Relaxed structures: YbNi4Au

In YbNi4Au, every Au atom was replaced by Zn or Ag. Each began in the structure of YbNi4Au, and the atoms and the lattice relaxed within its symmetry.

YbNi4Au (F-43m), spin-polarized, relaxed in BEEF-vdW (VASP):
{"group": "F-43m", "cell": {"a": 6.969}, "sites": [["Au", "4c", 0.25, 0.25, 0.25], ["Ni", "16e", 0.1248, 0.1248, 0.6248], ["Yb", "4a", 0, 0, 0]]}

YbNi4Au (F-43m), spin-polarized, relaxed in LDA (VASP) (doubtful):
{"group": "F-43m", "cell": {"a": 6.714}, "sites": [["Au", "4c", 0.25, 0.25, 0.25], ["Ni", "16e", 0.1248, 0.1248, 0.6248], ["Yb", "4a", 0, 0, 0]]}

YbNi4Au (F-43m), spin-polarized, relaxed in r2SCAN (VASP) (doubtful):
{"group": "F-43m", "cell": {"a": 6.851}, "sites": [["Au", "4c", 0.25, 0.25, 0.25], ["Ni", "16e", 0.1248, 0.1248, 0.6248], ["Yb", "4a", 0, 0, 0]]}

YbNi4Au (F-43m), spin-polarized, relaxed in HSEsol (our DFT code) (doubtful):
{"group": "F-43m", "cell": {"a": 6.9}, "sites": [["Au", "4c", 0.25, 0.25, 0.25], ["Ni", "16e", 0.1223, 0.1223, 0.6223], ["Yb", "4a", 0, 0, 0]]}

YbNi4Au (F-43m), spin-polarized, relaxed in HSE06 (our DFT code) (doubtful):
{"group": "F-43m", "cell": {"a": 7.002}, "sites": [["Au", "4c", 0.25, 0.25, 0.25], ["Ni", "16e", 0.1219, 0.1219, 0.6219], ["Yb", "4a", 0, 0, 0]]}

YbNi4Zn (F-43m), spin-polarized, relaxed in BEEF-vdW (VASP):
{"group": "F-43m", "cell": {"a": 6.895}, "sites": [["Ni", "16e", 0.1243, 0.1243, 0.6243], ["Yb", "4a", 0, 0, 0], ["Zn", "4c", 0.25, 0.25, 0.25]]}

YbNi4Zn (F-43m), spin-polarized, relaxed in LDA (VASP):
{"group": "F-43m", "cell": {"a": 6.637}, "sites": [["Ni", "16e", 0.1244, 0.1244, 0.6244], ["Yb", "4a", 0, 0, 0], ["Zn", "4c", 0.25, 0.25, 0.25]]}

YbNi4Zn (F-43m), spin-polarized, relaxed in r2SCAN (VASP) (doubtful):
{"group": "F-43m", "cell": {"a": 6.763}, "sites": [["Ni", "16e", 0.1243, 0.1243, 0.6243], ["Yb", "4a", 0, 0, 0], ["Zn", "4c", 0.25, 0.25, 0.25]]}

YbNi4Zn (F-43m), spin-polarized, relaxed in HSEsol (our DFT code) (doubtful):
{"group": "F-43m", "cell": {"a": 6.806}, "sites": [["Ni", "16e", 0.1236, 0.1236, 0.6236], ["Yb", "4a", 0, 0, 0], ["Zn", "4c", 0.25, 0.25, 0.25]]}

YbNi4Zn (F-43m), spin-polarized, relaxed in HSE06 (our DFT code) (doubtful):
{"group": "F-43m", "cell": {"a": 6.907}, "sites": [["Ni", "16e", 0.1235, 0.1235, 0.6235], ["Yb", "4a", 0, 0, 0], ["Zn", "4c", 0.25, 0.25, 0.25]]}

YbNi4Zn (F-43m), held on the lattice of YbNi4Au, spin-polarized, relaxed in PBEsol (our DFT code):
{"group": "F-43m", "cell": {"a": 6.839}, "sites": [["Ni", "16e", 0.124, 0.124, 0.624], ["Yb", "4a", 0, 0, 0], ["Zn", "4c", 0.25, 0.25, 0.25]]}

YbNi4Zn (F-43m), held on the lattice of YbNi4Au, spin-polarized, relaxed in LDA (VASP):
{"group": "F-43m", "cell": {"a": 6.715}, "sites": [["Ni", "16e", 0.1244, 0.1244, 0.6244], ["Yb", "4a", 0, 0, 0], ["Zn", "4c", 0.25, 0.25, 0.25]]}

YbNi4Zn (F-43m), held on the lattice of YbNi4Au, spin-polarized, relaxed in r2SCAN (VASP) (doubtful):
{"group": "F-43m", "cell": {"a": 6.851}, "sites": [["Ni", "16e", 0.1243, 0.1243, 0.6243], ["Yb", "4a", 0, 0, 0], ["Zn", "4c", 0.25, 0.25, 0.25]]}

YbNi4Zn (F-43m), held on the lattice of YbNi4Au, spin-polarized, relaxed in HSE06 (our DFT code) (doubtful):
{"group": "F-43m", "cell": {"a": 7.002}, "sites": [["Ni", "16e", 0.1234, 0.1234, 0.6234], ["Yb", "4a", 0, 0, 0], ["Zn", "4c", 0.25, 0.25, 0.25]]}
